Relaxed structures: Fe3CoPtNi

Films of Fe3CoPtNi with (010) faces were cut to different thicknesses. Each has the bulk's composition, and bare surfaces. Indices refer to the conventional cell of the ordered crystal (Amm2). The in-plane lattice was held at the bulk's, and all atoms relaxed.

The (010) surface of Fe3CoPtNi (Amm2), 3.7 Å film, spin-polarized, relaxed in PBE:
12
Lattice="10.9342 0 0 0 3.6258 0 0 0 14.8573" pbc="T T F"
Pt 7.249 1.813 6.286
Fe 9.274 0 6.404
Fe 5.253 0 6.525
Fe 1.893 0 6.689
Ni 0.094 1.813 6.665
Co 3.573 1.813 6.747
Co 9.04 1.813 8.11
Fe 7.36 0 8.168
Ni 5.561 1.813 8.192
Fe 10.72 0 8.333
Fe 3.807 0 8.453
Pt 1.781 1.813 8.572

The (010) surface of Fe3CoPtNi (Amm2), 5.6 Å film, spin-polarized, relaxed in PBE:
18
Lattice="10.9342 0 0 0 3.6258 0 0 0 16.7146" pbc="T T F"
Fe 1.893 0 6.503
Fe 5.352 0 6.539
Pt 7.252 1.813 6.457
Fe 9.169 0 6.626
Co 3.718 1.813 6.579
Ni 10.896 1.813 6.604
Fe 3.705 0 8.357
Fe 7.265 0 8.357
Fe 10.892 0 8.357
Pt 1.829 1.813 8.357
Ni 5.46 1.813 8.357
Co 9.101 1.813 8.357
Fe 9.169 0 10.089
Co 3.718 1.813 10.135
Ni 10.896 1.813 10.111
Fe 1.893 0 10.212
Fe 5.352 0 10.176
Pt 7.252 1.813 10.257

The (010) surface of Fe3CoPtNi (Amm2), 7.4 Å film, spin-polarized, relaxed in PBE:
24
Lattice="10.9342 0 0 0 3.6258 0 0 0 18.5719" pbc="T T F"
Fe 1.961 0 6.501
Pt 7.224 1.813 6.467
Fe 5.31 0 6.575
Fe 9.169 0 6.612
Co 3.703 1.813 6.597
Ni 10.926 1.813 6.581
Fe 7.271 0 8.326
Fe 10.895 0 8.349
Co 9.138 1.813 8.327
Fe 3.692 0 8.44
Pt 1.821 1.813 8.355
Ni 5.428 1.813 8.381
Fe 9.16 0 10.132
Fe 1.804 0 10.246
Fe 5.428 0 10.223
Co 3.67 1.813 10.244
Pt 7.288 1.813 10.217
Ni 10.895 1.813 10.191
Fe 3.702 0 11.96
Fe 10.778 0 11.997
Ni 5.459 1.813 11.99
Co 9.17 1.813 11.975
Fe 7.428 0 12.071
Pt 1.757 1.813 12.105
